Cubic Tl2RbAsF6 from first principles

This crystal was derived from Cs2RbAsF6 (Fm-3m) by replacing Cs by Tl.

How was it computed?
Structure relaxed by HSE06 in the program VASP. Also run on that structure: G0W0@PBEsol (VASP). Relaxed separately: r2SCAN (VASP).

Computing times, on virtual CPUs of a shared AMD EPYC server
Method | k-points | One run
HSE06 (VASP) | 2×2×2 | 9.2 min on 1 CPU
r2SCAN (VASP) | 5×5×5 | 6.1 min on 1 CPU
MS-PBEl (VASP) | 5×5×5 | 3.6 min on 2 CPUs
LAK (VASP) | 5×5×5 | 3.3 min on 4 CPUs
HSEsol (VASP) | 3×3×3 | 3.6 min on 8 CPUs
G0W0@PBEsol (VASP) | 2×2×2 | 6 min on 8 CPUs
evGW@r2SCAN (VASP) | 2×2×2 | 17 min on 16 CPUs
G0W0+BSE (VASP) | 4×4×4 | 9.6 min on 16 CPUs
One run is the wall time to compute the 10-atom cell from scratch, at fixed geometry with those k-points, plus any analysis of its bands, orbitals and charges, which differs between methods. Semilocal runs correct the energies, forces and stresses of HSE06 (VASP) for a coarse k-mesh, and a single run's time leaves them out. The time of a method with +BSE in its name includes its semilocal bands and screening, but not the run whose gap it borrows.

A machine-learned potential finds that this structure, once disturbed, distorts and gains at least 61 meV per atom. The G0W0@PBEsol gap is rough, as its basis and k-mesh aren't fully converged. Spin-orbit coupling is left out of the properties listed below, though the crystal holds Tl. Optical values are for the mean permittivity over polarisations, from direct transitions, broadened by 0.1 eV or more, and lack excitons, local fields and phonons. They have a k-mesh of their own (8×8×8), which can leave them a few per cent off. For HSE06 they come from its own bands, often on a coarser mesh. The onset of absorption is not the band gap. In tests on known crystals, it was typically 23% too low in PBEsol and 8% too low in r2SCAN, but 9% too high with the hybrid HSE06. The HSE06 k-mesh is coarse, which can put its gap about 0.1 eV off.

Where are the atoms?
The crystal is cubic (Fm-3m). Its primitive cell in POSCAR format:
Tl2RbAsF6
1.0
0 4.6874 4.6874
4.6874 0 4.6874
4.6874 4.6874 0
F As Rb Tl
6 1 1 2
Direct
0.7181 0.2819 0.2819
0.2819 0.7181 0.7181
0.2819 0.7181 0.2819
0.7181 0.2819 0.7181
0.2819 0.2819 0.7181
0.7181 0.7181 0.2819
0.5 0.5 0.5
0 0 0
0.25 0.25 0.25
0.75 0.75 0.75

What is known of its stability?
At 0 K, PBEsol in the program GPAW finds it unstable, with imaginary vibration at the zone centre (down to 102i cm⁻¹).

What does the calculation predict?
Method | Band gap (eV) | Formation energy (eV/atom) | Volume per atom (Å³) | Onset of strong absorption (10 per μm), in eV
HSE06 | 3.61 | −2.067 | 20.60 | 6.51
G0W0@PBEsol | 4.14 | n/a | n/a | n/a
r2SCAN | 2.73 | −2.166 | 19.93 | 5.57

In HSE06 the gap is indirect; the valence edge is mainly F p and As s; the conduction edge is mainly Tl p. evGW@r2SCAN tends to overestimate gaps. The self-consistent evGW@r2SCAN in the program VASP gives a band gap of 5.10 eV. LDA in the program GPAW disagrees on the volume per atom, giving 18.43 Å³. Excitons were added by the Bethe-Salpeter equation (G0W0+BSE, in VASP), on r2SCAN bands moved rigidly to the gap of G0W0@PBEsol. In tests, such excitons' binding energies lay 10 to 90% above those of published calculations. The ions are held still. In a polar crystal their screening weakens the real binding, at times severalfold if it is well under 1 eV. The equation's k-mesh and limited bands can put its refractive index 5% off, or 10% near the absorption edge. Too narrow a borrowed gap puts the excitons too low by as much, and an index too high. In G0W0+BSE, the lowest direct exciton's binding energy is 1.12 eV, the lowest bright exciton's energy is 3.42 eV, the onset of strong absorption is 3.29 eV and the mean refractive index at 589 nm is 1.83. The binding energy counts from the smallest direct gap, and that exciton is dark or weak.